Relaxed structures: Zr2Au

In Zr2Au, every Au atom was replaced by Zn, Pd, Ag or Pt. Each began in the structure of Zr2Au, and the atoms and the lattice relaxed within its symmetry.

Zr2Au (C2/m), relaxed in r2SCAN:
{"group": "C2/m", "cell": {"a": 11.853, "b": 3.272, "c": 6.724, "beta": 104.59}, "sites": [["Au", "4i", 0.0176, 0.5, 0.2835], ["Zr", "4i", 0.1505, 0, 0.0637], ["Zr", "4i", 0.1679, 0, 0.6001]]}

Zr2Au (C2/m), relaxed in PBEsol:
{"group": "C2/m", "cell": {"a": 11.601, "b": 3.228, "c": 6.725, "beta": 104.26}, "sites": [["Au", "4i", 0.0207, 0.5, 0.2903], ["Zr", "4i", 0.1474, 0, 0.0586], ["Zr", "4i", 0.1702, 0, 0.6055]]}

Zr2Au (C2/m), relaxed in HSE06:
{"group": "C2/m", "cell": {"a": 12.184, "b": 3.287, "c": 6.566, "beta": 105.62}, "sites": [["Au", "4i", 0.0043, 0.5, 0.2567], ["Zr", "4i", 0.1593, 0, 0.0771], ["Zr", "4i", 0.1624, 0, 0.5838]]}

Zr2Zn (C2/m), relaxed in r2SCAN:
{"group": "C2/m", "cell": {"a": 11.773, "b": 3.29, "c": 6.583, "beta": 106.23}, "sites": [["Zn", "4i", 0.0003, 0.5, 0.751], ["Zr", "4i", 0.1558, 0, 0.5776], ["Zr", "4i", 0.1563, 0, 0.0785]]}

Zr2Zn (C2/m), relaxed in PBEsol:
{"group": "C2/m", "cell": {"a": 11.662, "b": 3.247, "c": 6.498, "beta": 106.18}, "sites": [["Zn", "4i", 0.0005, 0.5, 0.7517], ["Zr", "4i", 0.1556, 0, 0.5771], ["Zr", "4i", 0.1564, 0, 0.0789]]}

Zr2Zn (C2/m), relaxed in HSE06:
{"group": "C2/m", "cell": {"a": 11.83, "b": 3.303, "c": 6.58, "beta": 106.15}, "sites": [["Zn", "4i", 0.0001, 0.5, 0.7503], ["Zr", "4i", 0.1575, 0, 0.5787], ["Zr", "4i", 0.1577, 0, 0.0789]]}

Zr2Pd (C2/m), relaxed in r2SCAN:
{"group": "C2/m", "cell": {"a": 11.302, "b": 3.335, "c": 3.336, "beta": 107.16}, "sites": [["Pd", "2d", 0, 0.5, 0.5], ["Zr", "4i", 0.1563, 0, 0.1564]]}

Zr2Pd (started in C2/m), relaxed in PBEsol (doubtful: it relaxed to a cell whose proportions differ from the given one's by over 8%):
{"group": "I4/mmm", "cell": {"a": 3.311, "c": 10.62}, "sites": [["Pd", "2b", 0, 0, 0.5], ["Zr", "4e", 0, 0, 0.1564]]}

Zr2Pd (C2/m), relaxed in HSE06:
{"group": "C2/m", "cell": {"a": 11.372, "b": 3.322, "c": 3.316, "beta": 106.92}, "sites": [["Pd", "2d", 0, 0.5, 0.5], ["Zr", "4i", 0.1571, 0, 0.1575]]}

Zr2Ag (Immm), relaxed in r2SCAN:
{"group": "Immm", "cell": {"a": 3.257, "b": 3.262, "c": 12.031}, "sites": [["Ag", "2c", 0, 0, 0.5], ["Zr", "4i", 0, 0, 0.1628]]}

Zr2Ag (Immm), relaxed in HSE06:
{"group": "Immm", "cell": {"a": 3.259, "b": 3.26, "c": 12.09}, "sites": [["Ag", "2c", 0, 0, 0.5], ["Zr", "4i", 0, 0, 0.1641]]}

Zr2Pt (started in Immm), relaxed in PBEsol:
{"group": "I4/mmm", "cell": {"a": 3.35, "c": 10.352}, "sites": [["Pt", "2b", 0, 0, 0.5], ["Zr", "4e", 0, 0, 0.1559]]}

Zr2Pt (started in Immm), relaxed in HSE06:
{"group": "C2/m", "cell": {"a": 11.095, "b": 3.349, "c": 3.357, "beta": 107.58}, "sites": [["Pt", "2d", 0, 0.5, 0.5], ["Zr", "4i", 0.1563, 0, 0.1565]]}

Zr2Zn (C2/m), held on the lattice of Zr2Au, relaxed in r2SCAN:
{"group": "C2/m", "cell": {"a": 11.85, "b": 3.272, "c": 6.726, "beta": 104.55}, "sites": [["Zn", "4i", 0.0085, 0.5, 0.2734], ["Zr", "4i", 0.151, 0, 0.0687], ["Zr", "4i", 0.1621, 0, 0.5919]]}

Zr2Zn (C2/m), held on the lattice of Zr2Au, relaxed in PBEsol:
{"group": "C2/m", "cell": {"a": 11.603, "b": 3.227, "c": 6.725, "beta": 104.26}, "sites": [["Zn", "4i", 0.0157, 0.5, 0.2878], ["Zr", "4i", 0.146, 0, 0.0586], ["Zr", "4i", 0.1674, 0, 0.6024]]}
